Computed properties of CeAu2P2 (I4/mmm)

This crystal was built from CeNi2P2 (I4/mmm) by replacing Ni by Au.

Method
GPAW relaxed the cell in PBEsol, with GPAW's PBE PAW data sets, plane waves to 600 eV, Gaussian smearing of 0.1 eV. A copy was also relaxed with the machine-learned potential PET-OMat-S, r2SCAN (VASP) and TM (VASP).

Computing times, on virtual CPUs of a shared Intel Xeon server
Method | k-points | One run
PBEsol (GPAW) | 10×10×10 | 2.1 min on 4 CPUs
r2SCAN (VASP) | 10×10×10 | not given
TM (VASP) | 10×10×10 | not given
PET-OMat-S | n/a | under 1 s on 1 CPU
One run is the wall time to compute the 5-atom cell from scratch, at fixed geometry with those k-points, plus any analysis of its bands, orbitals and charges, which differs between methods.

The cell's proportions changed by 23% as it relaxed. A machine-learned potential finds that this structure, once disturbed, distorts and gains at least 53 meV per atom. The formation energy's elemental references include orthorhombic P. TM is Tao and Mo's meta-GGA, which comes from an expansion of the density matrix. The density of states is a broadened average over interpolated bands, and can be 20% or more from the value at the Fermi level itself.

Structure
The crystal is tetragonal (I4/mmm). Its primitive cell in fractional coordinates:
a, b, c = 3.958, 3.958, 6.493 Å; α, β, γ = 107.74°, 107.74°, 90°
P 0.5978 0.5978 0.1956
P 0.4022 0.4022 0.8044
Au 0.75 0.25 0.5
Au 0.25 0.75 0.5
Ce 0 0 0

Properties
Property | Method and value
Formation energy (eV/atom) | PBEsol gives −0.558, PET-OMat-S gives −0.519, r2SCAN gives −0.548, TM gives −0.536
Volume per atom (Å³) | PBEsol gives 18.36, PET-OMat-S gives 19.22, r2SCAN gives 18.87, TM gives 18.24
Density of states at E_F (states/eV per atom) | PBEsol gives 1.22, r2SCAN gives 0.83, TM gives 0.89

It has no band gap in PBEsol, and the states at the Fermi level are mainly Ce f. In VASP, PBEsol gives a density of states at E_F of 1.05 states/eV per atom.

Stability
At 0 K, PET-OMat-S finds it unstable, with imaginary vibration at the zone centre (down to 33i cm⁻¹).